Relaxed structures: Hf5VRu4

Films of Hf5VRu4 with (110) faces were cut to different thicknesses. Each has the bulk's composition, and bare surfaces. The in-plane lattice was held at the bulk's, and all atoms relaxed.

Hf5VRu4 (P4/mmm), not the ground state, relaxed in PBEsol (doubtful):
{"group": "P4/mmm", "cell": {"a": 3.201, "c": 16.228}, "sites": [["Hf", "1a", 0, 0, 0], ["Hf", "2g", 0, 0, 0.1986], ["Hf", "2g", 0, 0, 0.3967], ["Ru", "2h", 0.5, 0.5, 0.0989], ["Ru", "2h", 0.5, 0.5, 0.2962], ["V", "1d", 0.5, 0.5, 0.5]]}

The (110) surface of Hf5VRu4 (P4/mmm), 4.5 Å film, not the ground state, relaxed in r2SCAN (doubtful):
20
Lattice="16.3861 0 0 0 4.5561 0 0 0 15.2634" pbc="T T F"
Hf 0 2.278 6.502
Hf 3.149 2.278 6.503
Hf 6.282 2.278 6.492
Hf 10.104 2.278 6.492
Hf 13.237 2.278 6.503
Ru 1.599 0 6.647
Ru 4.811 0 6.646
Ru 11.575 0 6.646
Ru 14.787 0 6.647
V 8.193 0 6.984
V 8.193 2.278 8.28
Ru 1.599 2.278 8.616
Ru 4.811 2.278 8.617
Ru 11.575 2.278 8.617
Ru 14.787 2.278 8.616
Hf 0 0 8.761
Hf 3.149 0 8.761
Hf 6.282 0 8.772
Hf 10.104 0 8.772
Hf 13.237 0 8.761

The (110) surface of Hf5VRu4 (P4/mmm), 4.5 Å film, not the ground state, relaxed in PBEsol (doubtful):
20
Lattice="16.2275 0 0 0 4.5265 0 0 0 15.2634" pbc="T T F"
Hf 0 2.263 6.506
Hf 3.134 2.263 6.505
Hf 6.251 2.263 6.482
Hf 9.977 2.263 6.482
Hf 13.094 2.263 6.505
Ru 1.588 0 6.657
Ru 4.78 0 6.662
Ru 11.447 0 6.662
Ru 14.639 0 6.657
V 8.114 0 6.976
V 8.114 2.263 8.288
Ru 1.588 2.263 8.606
Ru 4.78 2.263 8.601
Ru 11.447 2.263 8.601
Ru 14.639 2.263 8.606
Hf 0 0 8.758
Hf 3.134 0 8.759
Hf 6.251 0 8.781
Hf 9.977 0 8.781
Hf 13.094 0 8.759

The (110) surface of Hf5VRu4 (P4/mmm), 6.8 Å film, spin-polarized, relaxed in r2SCAN:
30
Lattice="16.3861 0 0 0 4.5561 0 0 0 17.5267" pbc="T T F"
V 8.193 0 6.429
Hf 0 2.278 6.483
Hf 3.21 2.278 6.478
Hf 6.383 2.278 6.499
Hf 10.003 2.278 6.499
Hf 13.176 2.278 6.478
Ru 1.622 0 6.617
Ru 4.885 0 6.615
Ru 11.501 0 6.615
Ru 14.764 0 6.617
Hf 0 0 8.763
Hf 3.23 0 8.763
Hf 6.473 0 8.763
Hf 9.913 0 8.763
Hf 13.157 0 8.763
Ru 1.623 2.278 8.763
Ru 4.869 2.278 8.763
V 8.193 2.278 8.763
Ru 11.517 2.278 8.763
Ru 14.763 2.278 8.763
Ru 1.622 0 10.91
Ru 4.885 0 10.912
Ru 11.501 0 10.912
Ru 14.764 0 10.91
Hf 0 2.278 11.043
Hf 3.21 2.278 11.049
Hf 6.383 2.278 11.027
Hf 10.003 2.278 11.027
Hf 13.176 2.278 11.049
V 8.193 0 11.098

The (110) surface of Hf5VRu4 (P4/mmm), 6.8 Å film, spin-polarized, relaxed in PBEsol (doubtful):
30
Lattice="16.2275 0 0 0 4.5265 0 0 0 17.5267" pbc="T T F"
Hf 0 2.263 6.483
Hf 3.174 2.263 6.479
Hf 6.312 2.263 6.485
Hf 9.916 2.263 6.485
Hf 13.053 2.263 6.479
Ru 1.605 0 6.625
Ru 4.836 0 6.627
Ru 11.391 0 6.627
Ru 14.623 0 6.625
V 8.114 0 6.68
Hf 0 0 8.763
Hf 3.185 0 8.763
Hf 6.379 0 8.763
Hf 9.849 0 8.763
Hf 13.043 0 8.763
Ru 1.603 2.263 8.763
Ru 4.809 2.263 8.763
V 8.114 2.263 8.763
Ru 11.419 2.263 8.763
Ru 14.624 2.263 8.763
V 8.114 0 10.847
Ru 1.605 0 10.901
Ru 4.836 0 10.9
Ru 11.391 0 10.9
Ru 14.623 0 10.901
Hf 0 2.263 11.043
Hf 3.174 2.263 11.048
Hf 6.312 2.263 11.041
Hf 9.916 2.263 11.041
Hf 13.053 2.263 11.048

The (110) surface of Hf5VRu4 (P4/mmm), 9.1 Å film, spin-polarized, relaxed in r2SCAN (doubtful):
40
Lattice="16.3861 0 0 0 4.5561 0 0 0 19.7901" pbc="T T F"
Hf 6.318 2.278 6.42
Hf 10.068 2.278 6.42
Hf 0 2.278 6.461
Hf 3.193 2.278 6.451
Hf 13.193 2.278 6.451
Ru 1.613 0 6.629
Ru 4.857 0 6.623
V 8.193 0 6.577
Ru 11.53 0 6.623
Ru 14.773 0 6.629
V 8.193 2.278 8.567
Hf 0 0 8.738
Hf 3.227 0 8.737
Hf 6.462 0 8.74
Hf 9.924 0 8.74
Hf 13.159 0 8.737
Ru 4.877 2.278 8.735
Ru 11.509 2.278 8.735
Ru 1.623 2.278 8.751
Ru 14.763 2.278 8.751
Ru 1.623 0 11.039
Ru 14.763 0 11.039
Ru 4.877 0 11.055
Ru 11.509 0 11.055
Hf 0 2.278 11.052
Hf 3.227 2.278 11.054
Hf 6.462 2.278 11.05
Hf 9.924 2.278 11.05
Hf 13.159 2.278 11.054
V 8.193 0 11.224
Ru 1.613 2.278 13.161
Ru 4.857 2.278 13.167
V 8.193 2.278 13.213
Ru 11.53 2.278 13.167
Ru 14.773 2.278 13.161
Hf 0 0 13.329
Hf 3.193 0 13.339
Hf 13.193 0 13.339
Hf 6.318 0 13.37
Hf 10.068 0 13.37

The (110) surface of Hf5VRu4 (P4/mmm), 9.1 Å film, spin-polarized, relaxed in PBEsol (doubtful):
40
Lattice="16.2275 0 0 0 4.5265 0 0 0 19.7901" pbc="T T F"
Hf 0 2.263 6.472
Hf 3.157 2.263 6.465
Hf 6.264 2.263 6.455
Hf 9.963 2.263 6.455
Hf 13.07 2.263 6.465
Ru 1.601 0 6.646
Ru 14.626 0 6.646
Ru 4.811 0 6.651
Ru 11.416 0 6.651
V 8.114 0 6.767
V 8.114 2.263 8.442
Hf 0 0 8.745
Hf 3.195 0 8.746
Hf 13.032 0 8.746
Ru 4.826 2.263 8.744
Ru 11.402 2.263 8.744
Hf 6.412 0 8.779
Hf 9.816 0 8.779
Ru 1.607 2.263 8.753
Ru 14.621 2.263 8.753
Ru 1.607 0 11.038
Ru 4.826 0 11.046
Ru 11.402 0 11.046
Ru 14.621 0 11.038
Hf 0 2.263 11.045
Hf 3.195 2.263 11.044
Hf 6.412 2.263 11.011
Hf 9.816 2.263 11.011
Hf 13.032 2.263 11.044
V 8.114 0 11.348
V 8.114 2.263 13.023
Ru 1.601 2.263 13.144
Ru 4.811 2.263 13.139
Ru 11.416 2.263 13.139
Ru 14.626 2.263 13.144
Hf 0 0 13.318
Hf 3.157 0 13.325
Hf 6.264 0 13.335
Hf 9.963 0 13.335
Hf 13.07 0 13.325
